MgHg4SSe4 (Imm2)

This crystal was built from MgCd4SSe4 (Imm2; itself made from CdSe by substitution) by replacing Cd by Hg.

How was it computed?
We optimised the atoms and lattice with plane-wave PBEsol in VASP, keeping the symmetry. For comparison we relaxed it with the machine-learned potential PET-MAD-S 1.6+D3(BJ).

Computing times, on virtual CPUs of a shared server
Method | k-points | One run
PBEsol (VASP) | 6×6×6 | 3.3 min on 2 CPUs
PET-MAD-S 1.6+D3(BJ) | n/a | under 1 s on 1 CPU
One run is the wall time to compute the 10-atom cell from scratch, at fixed geometry with those k-points, plus any analysis of its bands, orbitals and charges, which differs between methods.

The formation energy's elemental references include the S8 molecule.

Where are the atoms?
data_MgHg4SSe4
_symmetry_space_group_name_H-M 'Imm2'
_symmetry_Int_Tables_number 44
_cell_length_a 4.295
_cell_length_b 4.301
_cell_length_c 29.918
_cell_angle_alpha 90
_cell_angle_beta 90
_cell_angle_gamma 90
loop_
_atom_site_label
_atom_site_fract_x
_atom_site_fract_y
_atom_site_fract_z
Mg1 0 0 0.1954
S1 0.5 0 0.1546
Se1 0 0.5 0.4511
Se2 0.5 0 0.3469
Se3 0 0.5 0.2426
Se4 0 0.5 0.0553
Hg1 0 0 0.0032
Hg2 0 0 0.3989
Hg3 0 0 0.7946
Hg4 0 0 0.6075

Mg has 2 S at 2.47 and 2 Se at 2.57 Å.

What does the calculation predict?
Property | PBEsol | PET-MAD-S 1.6+D3(BJ)
Formation energy (eV/atom) | −0.410 | −0.510
Volume per atom (Å³) | 27.63 | 27.78
Bulk modulus (GPa) | n/a | 51

It has no band gap in PBEsol. mBJ in the program VASP has no result, as it failed a test of convergence.

What is known of its stability?
At 0 K, PET-MAD-S 1.6+D3(BJ) finds no imaginary vibration in a supercell of 40 atoms.